Relaxed structures: Sr2NbO4

In Sr2NbO4, one Nb atom in 5 was replaced by Zr or In. All runs used one cell of 35 atoms, in which the atoms and the lattice relaxed.

Sr2NbO4 (I4/mmm), relaxed in r2SCAN+rVV10:
{"group": "I4/mmm", "cell": {"a": 4.001, "c": 12.643}, "sites": [["Nb", "2a", 0, 0, 0], ["O", "4c", 0, 0.5, 0], ["O", "4e", 0, 0, 0.1633], ["Sr", "4e", 0, 0, 0.3539]]}

Zr substituting for Nb in Sr2NbO4 (I4/mmm), 1 in 5, relaxed in r2SCAN:
{"group": "I4/m", "cell": {"a": 9.03, "c": 12.672}, "sites": [["Nb", "8h", 0.0964, 0.2993, 0.5], ["O", "4c", 0, 0.5, 0], ["O", "4e", 0, 0, 0.1663], ["O", "8h", 0.1002, 0.7953, 0], ["O", "8h", 0.1013, 0.8011, 0.5], ["O", "16i", 0.0987, 0.2999, 0.3373], ["Sr", "4e", 0, 0, 0.3548], ["Sr", "16i", 0.1006, 0.3006, 0.1461], ["Zr", "2a", 0, 0, 0]]}

Zr substituting for Nb in Sr2NbO4 (I4/mmm), 1 in 5, relaxed in PBEsol:
{"group": "I4/m", "cell": {"a": 8.99, "c": 12.561}, "sites": [["Nb", "8h", 0.0965, 0.2994, 0.5], ["O", "4c", 0, 0.5, 0], ["O", "4e", 0, 0, 0.1671], ["O", "8h", 0.1003, 0.7952, 0], ["O", "8h", 0.1015, 0.8012, 0.5], ["O", "16i", 0.0986, 0.3001, 0.3367], ["Sr", "4e", 0, 0, 0.3552], ["Sr", "16i", 0.1005, 0.3005, 0.1459], ["Zr", "2a", 0, 0, 0]]}

Zr substituting for Nb in Sr2NbO4 (I4/mmm), 1 in 5, relaxed in r2SCAN+rVV10:
{"group": "I4/m", "cell": {"a": 8.999, "c": 12.638}, "sites": [["Nb", "8h", 0.0964, 0.2994, 0.5], ["O", "4c", 0, 0.5, 0], ["O", "4e", 0, 0, 0.1665], ["O", "8h", 0.1002, 0.7953, 0], ["O", "8h", 0.1013, 0.8011, 0.5], ["O", "16i", 0.0988, 0.2998, 0.337], ["Sr", "4e", 0, 0, 0.3548], ["Sr", "16i", 0.1007, 0.3005, 0.1462], ["Zr", "2a", 0, 0, 0]]}

In substituting for Nb in Sr2NbO4 (I4/mmm), 1 in 5, relaxed in r2SCAN:
{"group": "I4/m", "cell": {"a": 9.056, "c": 12.61}, "sites": [["In", "2a", 0, 0, 0], ["Nb", "8h", 0.0955, 0.299, 0.5], ["O", "4c", 0, 0.5, 0], ["O", "4e", 0, 0, 0.1705], ["O", "8h", 0.1011, 0.7913, 0], ["O", "8h", 0.1027, 0.8018, 0.5], ["O", "16i", 0.0948, 0.2987, 0.3386], ["Sr", "4e", 0, 0, 0.3559], ["Sr", "16i", 0.097, 0.2944, 0.145]]}

In substituting for Nb in Sr2NbO4 (I4/mmm), 1 in 5, relaxed in PBEsol:
{"group": "I4/m", "cell": {"a": 9.019, "c": 12.51}, "sites": [["In", "2a", 0, 0, 0], ["Nb", "8h", 0.0951, 0.299, 0.5], ["O", "4c", 0, 0.5, 0], ["O", "4e", 0, 0, 0.1713], ["O", "8h", 0.1011, 0.7907, 0], ["O", "8h", 0.1029, 0.8019, 0.5], ["O", "16i", 0.0943, 0.2986, 0.3379], ["Sr", "4e", 0, 0, 0.3563], ["Sr", "16i", 0.0972, 0.2946, 0.1448]]}

In substituting for Nb in Sr2NbO4 (I4/mmm), 1 in 5, relaxed in r2SCAN+rVV10:
{"group": "I4/m", "cell": {"a": 9.023, "c": 12.58}, "sites": [["In", "2a", 0, 0, 0], ["Nb", "8h", 0.0956, 0.2991, 0.5], ["O", "4c", 0, 0.5, 0], ["O", "4e", 0, 0, 0.1707], ["O", "8h", 0.1009, 0.7913, 0], ["O", "8h", 0.1027, 0.8016, 0.5], ["O", "16i", 0.0953, 0.2986, 0.3383], ["Sr", "4e", 0, 0, 0.3559], ["Sr", "16i", 0.0975, 0.2942, 0.1451]]}
